Relaxed structures: YRu3GaBi

In YRu3GaBi, every Ru atom was replaced by Fe or Ni. Each began in the structure of YRu3GaBi, and the atoms and the lattice relaxed within its symmetry.

YNi3GaBi (P-6m2), unstable to distortion according to a learned potential, relaxed in PBEsol (VASP):
{"group": "P-6m2", "cell": {"a": 5.456, "c": 3.876}, "sites": [["Bi", "1e", "2/3", "1/3", 0], ["Ga", "1a", 0, 0, 0], ["Ni", "3k", 0.3071, 0.1536, 0.5], ["Y", "1c", "1/3", "2/3", 0]]}

YFe3GaBi (P-6m2), held on the lattice of YRu3GaBi, spin-polarized, relaxed in PBEsol (VASP):
{"group": "P-6m2", "cell": {"a": 5.618, "c": 4.058}, "sites": [["Bi", "1e", "2/3", "1/3", 0], ["Fe", "3k", 0.2886, 0.1443, 0.5], ["Ga", "1a", 0, 0, 0], ["Y", "1c", "1/3", "2/3", 0]]}
